Trigonal Pb4SiGe3 from first principles

Pb4SiGe3 was modelled from Sn4SiGe3 (P3m1; itself made from Ge by substitution) by replacing Sn by Pb.

Method
PBEsol: plane-wave DFT (VASP), gave the structure
PET-OMAD-S: machine-learned potential, relaxed for itself
PBE: plane-wave DFT (GPAW), relaxed for itself

Computing times, on virtual CPUs of a shared server
Method | k-points | One run
PBEsol (VASP) | 9×9×3 | not given
PBE (GPAW) | 9×9×3 | 2.6 min on 2 CPUs
MS2 (GPAW) | 9×9×3 | 2.9 min on 8 CPUs
PET-OMAD-S | n/a | under 1 s on 1 CPU
One run is the wall time to compute the 8-atom cell from scratch, at fixed geometry with those k-points, plus any analysis of its bands, orbitals and charges, which differs between methods.

A machine-learned potential finds that this structure, once disturbed, distorts and gains at least 123 meV per atom. The density of states is a broadened average over interpolated bands, and can be 20% or more from the value at the Fermi level itself.

Properties
Property | PBEsol | PET-OMAD-S | PBE
Formation energy (eV/atom) | 0.353 | 0.315 | 0.312
Volume per atom (Å³) | 30.73 | 30.92 | 32.33
Bulk modulus (GPa) | n/a | 40 | n/a
Density of states at E_F (states/eV per atom) | 0.34 | n/a | 0.33

It has no band gap in PBEsol.

Stability
At 0 K, PET-OMAD-S finds a vibration that is very soft or unstable. In PBEsol it is unstable against its elements.

Structure
The crystal is trigonal (P3m1). Its primitive cell in extended XYZ format, in Å:
8
Lattice="2.1832 -3.7815 0 -4.3665 0 0 0 0 -14.891" pbc="T T T"
Si 0 0 -9.191
Ge -2.183 -1.26 -9.75
Ge 0 -2.521 -2.293
Ge -2.183 -1.26 -12.253
Pb 0 0 -6.532
Pb 0 0 -1.31
Pb 0 0 -13.219
Pb 0 -2.521 -5.018